Orthorhombic Ag4Mn2O5 from first principles

The starting structure is that of Na4Mn2O5 (Fddd), with Na replaced by Ag.

Method
VASP relaxed the atoms and the lattice in PBE+U, with PBE PAW potentials (O, Mn_pv, Ag), a 520 eV cutoff, Gaussian smearing of 0.05 eV, U = 3.9 eV on Mn d and 5×5×5 k-points along the computed cell's own vectors. r2SCAN was run once at that geometry, with no U, from the same starting spins. The spins are collinear and spin–orbit coupling is left out, so no moment has an orbital part. An atom's moment is the part within a sphere round it, so the atoms' moments needn't add up to the cell's. In a test, such moments on V to Ni lay typically 0.2 to 0.4 μB from measured ordered moments. In a test, a search of spin orders like the one below ended with antiparallel spins for three in four known antiferromagnets, and with parallel ones for seven in eight ferromagnets.

Computing times, on virtual CPUs of a shared Intel Xeon server
Method | k-points | Work | Runs | Total CPU time
PBE+U (VASP) | 5×5×5 | 1 cell of 22 atoms, relaxed | 10 | 5.8 h
r2SCAN (VASP) | 5×5×5 | 1 cell of 22 atoms, fixed geometry | 1 | 75 min
A total includes any relaxation, mostly from another method's geometry, and further runs for band edges, spin states, other properties or references, whose cells and meshes can differ.

A machine-learned potential finds that the relaxed structure, once disturbed, distorts and gains about 53 meV per atom or more. In a metal, r2SCAN tends to overstate moments. The PBE+U formation energy is against the pure elements, each relaxed by the same method but with no U on Mn. It includes the fitted corrections of Wang et al. (2021) that the Materials Project uses: −0.687 eV for each O and −1.668 eV for each Mn. In a test on known compounds, such values lay typically 0.05 eV per atom from measured enthalpies, and over 0.18 in one case of ten. It doesn't show whether the crystal is stable against other compounds.

Structure
The crystal is orthorhombic (Fddd). Its 22-atom cell in extended XYZ format, in Å:
22
Lattice="2.916 4.7818 0 -2.916 4.7818 0 2.916 0 10.7198" pbc="T T T"
O 1.458 2.391 5.36
O 0 4.782 6.637
O 1.458 7.173 1.315
O 1.458 7.173 9.405
O 0 4.782 4.045
O 2.916 4.782 6.675
O 2.916 4.782 4.083
O 1.458 2.391 9.442
O 0 0 0
O 1.458 2.391 1.277
Mn 1.458 4.538 5.36
Mn 0 2.147 0
Mn 0 7.416 0
Mn 1.458 0.244 5.36
Ag 4.333 4.798 8.817
Ag 2.875 7.189 7.262
Ag -1.417 4.798 1.902
Ag 1.499 4.765 8.817
Ag 2.957 2.375 7.262
Ag 0.041 7.189 3.458
Ag -0.041 2.375 3.458
Ag 1.417 4.765 1.902

Spin moments in μB, in the same order of atoms:
PBE+U: 0.00 0.00 0.00 0.00 0.00 0.00 0.00 0.00 0.00 0.00 3.86 3.86 −3.86 −3.86 −0.01 −0.01 −0.01 0.01 0.01 −0.01 0.01 0.01
r2SCAN: 0.00 0.00 0.00 0.00 0.00 0.00 0.00 0.00 0.00 0.00 3.66 3.66 −3.66 −3.66 0.00 0.00 0.00 0.00 0.00 0.00 0.00 0.00

Results
Net spin moment of the 22-atom cell: PBE+U gives 0.00 μB, r2SCAN gives 0.00 μB
Formation energy: PBE+U gives −0.970 eV/atom
Volume: PBE+U gives 13.59 Å³ per atom

In PBE+U the state given has antiparallel spins that cancel, and no gap or one of under 0.1 eV. Its spins started with sizes of 5 μB on Mn. The crystal was first relaxed from a start with parallel spins, and two other patterns of signs were then tried at that geometry. The lower lay 44 meV per atom of Mn below the first state, so it was relaxed in its turn and is the one given. The first had parallel spins, with a net moment of 15.93 μB for this cell. An order that wasn't tried may lie lower. The relaxation kept the symmetry of the atoms and their starting spins. Any distortions of under 0.02 Å were then averaged out.